Crystal record: Pb6Sn2Se7Te (Pm)

The starting structure is that of PbSe (Fm-3m), with 1/8 of the Se replaced by Te and 1/4 of the Pb replaced by Sn in one ordered arrangement.

How was it computed?
VASP relaxed the cell in PBEsol, with PBE PAW potentials (Se, Sn_d, Te, Pb_d), a 500 eV cutoff, Gaussian smearing of 0.1 eV. That geometry also served for r2SCAN (VASP). A copy was also relaxed with the machine-learned potential PET-OMAD-S.

Computing times, on virtual CPUs of a shared server
Method | k-points | One run
PBEsol (VASP) | 4×8×4 | 4.2 min on 12 CPUs
r2SCAN (VASP) | 4×8×4 | 7.5 min on 16 CPUs
PET-OMAD-S | n/a | under 1 s on 1 CPU
One run is the wall time to compute the 16-atom cell from scratch, at fixed geometry with those k-points, plus any analysis of its bands, orbitals and charges, which differs between methods.

Spin-orbit coupling is left out of the properties listed below, though the crystal holds Pb and Te.

Where are the atoms?
The crystal is monoclinic, Pm (No. 6), with a = 10.579 Å, b = 4.317 Å, c = 10.585 Å, β = 109.4°. Its sites are Se 1a (0.2503, 0, 0.2496), 1a (0.0031, 0, 0.5042), 1b (0.3694, 1/2, 0.6362), 1a (0.7455, 0, 0.7540), 1b (0.1291, 1/2, 0.8712), 1a (0.5019, 0, 0.9941), 1b (0.8774, 1/2, 0.1165); Sn 1a (0.2482, 0, 0.7504), 1b (0.6247, 1/2, 0.8751); Te 1b (0.6244, 1/2, 0.3761); Pb 1a (0.0034, 0, 0.9967), 1b (0.3712, 1/2, 0.1165), 1a (0.7575, 0, 0.2413), 1b (0.1246, 1/2, 0.3749), 1a (0.4900, 0, 0.5101), 1b (0.8794, 1/2, 0.6330).

What is known of its stability?
At 0 K, PET-OMAD-S finds no imaginary vibration in a supercell of 64 atoms.

What does the calculation predict?
Band gap (eV): PBEsol gives 0.00, r2SCAN gives 0.14
Formation energy (eV/atom): PBEsol gives −0.486, PET-OMAD-S gives −0.481
Volume per atom (Å³): PBEsol gives 28.49, PET-OMAD-S gives 28.54
Bulk modulus (GPa): PET-OMAD-S gives 47

It has no band gap in PBEsol.